Relaxed structures: TiNbSiGe

In TiNbSiGe, every Nb atom was replaced by Hf or Ta. Each began in the structure of TiNbSiGe, and the atoms and the lattice relaxed within its symmetry.

TiHfSiGe (Pmmm), unstable to distortion according to a learned potential, relaxed in PBEsol (GPAW):
{"group": "Pmmm", "cell": {"a": 3.767, "b": 4.616, "c": 7.528}, "sites": [["Ge", "2q", 0, 0, 0.2374], ["Hf", "1d", 0.5, 0, 0.5], ["Hf", "1g", 0, 0.5, 0.5], ["Si", "2t", 0.5, 0.5, 0.2375], ["Ti", "1b", 0.5, 0, 0], ["Ti", "1e", 0, 0.5, 0]]}

TiTaSiGe (Pmmm), unstable to distortion according to a learned potential, relaxed in PBEsol (GPAW):
{"group": "Pmmm", "cell": {"a": 3.571, "b": 4.606, "c": 7.544}, "sites": [["Ge", "2q", 0, 0, 0.2418], ["Si", "2t", 0.5, 0.5, 0.2443], ["Ta", "1d", 0.5, 0, 0.5], ["Ta", "1g", 0, 0.5, 0.5], ["Ti", "1b", 0.5, 0, 0], ["Ti", "1e", 0, 0.5, 0]]}

TiHfSiGe (Pmmm), held on the lattice of TiNbSiGe, relaxed in PBEsol (GPAW):
{"group": "Pmmm", "cell": {"a": 3.578, "b": 4.591, "c": 7.543}, "sites": [["Ge", "2q", 0, 0, 0.2371], ["Hf", "1d", 0.5, 0, 0.5], ["Hf", "1g", 0, 0.5, 0.5], ["Si", "2t", 0.5, 0.5, 0.2372], ["Ti", "1b", 0.5, 0, 0], ["Ti", "1e", 0, 0.5, 0]]}
